Relaxed structures: Ru2CoNi2Al5

In Ru2CoNi2Al5, one Ru atom in 8 was replaced by Fe, Mo or Ir. All runs used one cell of 40 atoms, in which the atoms and the lattice relaxed.

Fe substituting for Ru in Ru2CoNi2Al5 (P4/mmm), 1 in 8, spin-polarized, relaxed in r2SCAN:
{"group": "I4mm", "cell": {"a": 5.902, "c": 28.352}, "sites": [["Al", "8c", 0.2409, 0.2409, 0.001], ["Al", "8c", 0.247, 0.247, 0.8962], ["Al", "8c", 0.2472, 0.2472, 0.6029], ["Al", "8c", 0.2494, 0.2494, 0.2974], ["Al", "8c", 0.2497, 0.2497, 0.2024], ["Co", "2a", 0, 0, 0.2501], ["Co", "2a", 0, 0, 0.7498], ["Co", "4b", 0, 0.5, 0.25], ["Fe", "2a", 0, 0, 0.4501], ["Ni", "2a", 0, 0, 0.1541], ["Ni", "2a", 0, 0, 0.3478], ["Ni", "2a", 0, 0, 0.6537], ["Ni", "2a", 0, 0, 0.8451], ["Ni", "4b", 0, 0.5, 0.1541], ["Ni", "4b", 0, 0.5, 0.3459], ["Ru", "2a", 0, 0, 0.0554], ["Ru", "2a", 0, 0, 0.5488], ["Ru", "2a", 0, 0, 0.946], ["Ru", "4b", 0, 0.5, 0.0534], ["Ru", "4b", 0, 0.5, 0.4464]]}

Fe substituting for Ru in Ru2CoNi2Al5 (P4/mmm), 1 in 8, spin-polarized, relaxed in PBEsol:
{"group": "I4mm", "cell": {"a": 5.865, "c": 28.38}, "sites": [["Al", "8c", 0.2469, 0.2469, 0.3972], ["Al", "8c", 0.2487, 0.2487, 0.4993], ["Al", "8c", 0.2497, 0.2497, 0.7978], ["Al", "8c", 0.2499, 0.2499, 0.1032], ["Al", "8c", 0.2499, 0.2499, 0.2025], ["Co", "2a", 0, 0, 0.2502], ["Co", "2a", 0, 0, 0.7501], ["Co", "4b", 0, 0.5, 0.2502], ["Fe", "2a", 0, 0, 0.4468], ["Ni", "2a", 0, 0, 0.1543], ["Ni", "2a", 0, 0, 0.3463], ["Ni", "2a", 0, 0, 0.6542], ["Ni", "2a", 0, 0, 0.8462], ["Ni", "4b", 0, 0.5, 0.1542], ["Ni", "4b", 0, 0.5, 0.346], ["Ru", "2a", 0, 0, 0.0531], ["Ru", "2a", 0, 0, 0.5525], ["Ru", "2a", 0, 0, 0.9461], ["Ru", "4b", 0, 0.5, 0.0531], ["Ru", "4b", 0, 0.5, 0.4465]]}

Mo substituting for Ru in Ru2CoNi2Al5 (P4/mmm), 1 in 8, spin-polarized, relaxed in r2SCAN:
{"group": "I4mm", "cell": {"a": 5.913, "c": 28.527}, "sites": [["Al", "8c", 0.2396, 0.2396, 0.0024], ["Al", "8c", 0.2438, 0.2438, 0.8948], ["Al", "8c", 0.247, 0.247, 0.6036], ["Al", "8c", 0.2487, 0.2487, 0.2967], ["Al", "8c", 0.2498, 0.2498, 0.2025], ["Co", "2a", 0, 0, 0.2496], ["Co", "2a", 0, 0, 0.7498], ["Co", "4b", 0, 0.5, 0.2497], ["Mo", "2a", 0, 0, 0.4486], ["Ni", "2a", 0, 0, 0.1544], ["Ni", "2a", 0, 0, 0.3461], ["Ni", "2a", 0, 0, 0.6546], ["Ni", "2a", 0, 0, 0.8442], ["Ni", "4b", 0, 0.5, 0.1543], ["Ni", "4b", 0, 0.5, 0.3449], ["Ru", "2a", 0, 0, 0.0562], ["Ru", "2a", 0, 0, 0.5511], ["Ru", "2a", 0, 0, 0.9462], ["Ru", "4b", 0, 0.5, 0.0544], ["Ru", "4b", 0, 0.5, 0.4464]]}

Ir substituting for Ru in Ru2CoNi2Al5 (P4/mmm), 1 in 8, spin-polarized, relaxed in r2SCAN:
{"group": "I4mm", "cell": {"a": 5.899, "c": 28.403}, "sites": [["Al", "8c", 0.2475, 0.2475, 0.8966], ["Al", "8c", 0.2484, 0.2484, 0.0002], ["Al", "8c", 0.2496, 0.2496, 0.6033], ["Al", "8c", 0.2499, 0.2499, 0.2973], ["Al", "8c", 0.25, 0.25, 0.2026], ["Co", "2a", 0, 0, 0.2502], ["Co", "2a", 0, 0, 0.7499], ["Co", "4b", 0, 0.5, 0.25], ["Ir", "2a", 0, 0, 0.4463], ["Ni", "2a", 0, 0, 0.1544], ["Ni", "2a", 0, 0, 0.3463], ["Ni", "2a", 0, 0, 0.6541], ["Ni", "2a", 0, 0, 0.8453], ["Ni", "4b", 0, 0.5, 0.1543], ["Ni", "4b", 0, 0.5, 0.3457], ["Ru", "2a", 0, 0, 0.0539], ["Ru", "2a", 0, 0, 0.5532], ["Ru", "2a", 0, 0, 0.9466], ["Ru", "4b", 0, 0.5, 0.0535], ["Ru", "4b", 0, 0.5, 0.4464]]}

Ir substituting for Ru in Ru2CoNi2Al5 (P4/mmm), 1 in 8, spin-polarized, relaxed in PBEsol:
{"group": "I4mm", "cell": {"a": 5.887, "c": 28.377}, "sites": [["Al", "8c", 0.2476, 0.2476, 0.8965], ["Al", "8c", 0.2483, 0.2483, 0.0002], ["Al", "8c", 0.2496, 0.2496, 0.6034], ["Al", "8c", 0.2498, 0.2498, 0.2975], ["Al", "8c", 0.25, 0.25, 0.2025], ["Co", "2a", 0, 0, 0.2501], ["Co", "2a", 0, 0, 0.7499], ["Co", "4b", 0, 0.5, 0.25], ["Ir", "2a", 0, 0, 0.4464], ["Ni", "2a", 0, 0, 0.1544], ["Ni", "2a", 0, 0, 0.3462], ["Ni", "2a", 0, 0, 0.6542], ["Ni", "2a", 0, 0, 0.8452], ["Ni", "4b", 0, 0.5, 0.1544], ["Ni", "4b", 0, 0.5, 0.3456], ["Ru", "2a", 0, 0, 0.054], ["Ru", "2a", 0, 0, 0.5532], ["Ru", "2a", 0, 0, 0.9466], ["Ru", "4b", 0, 0.5, 0.0535], ["Ru", "4b", 0, 0.5, 0.4463]]}
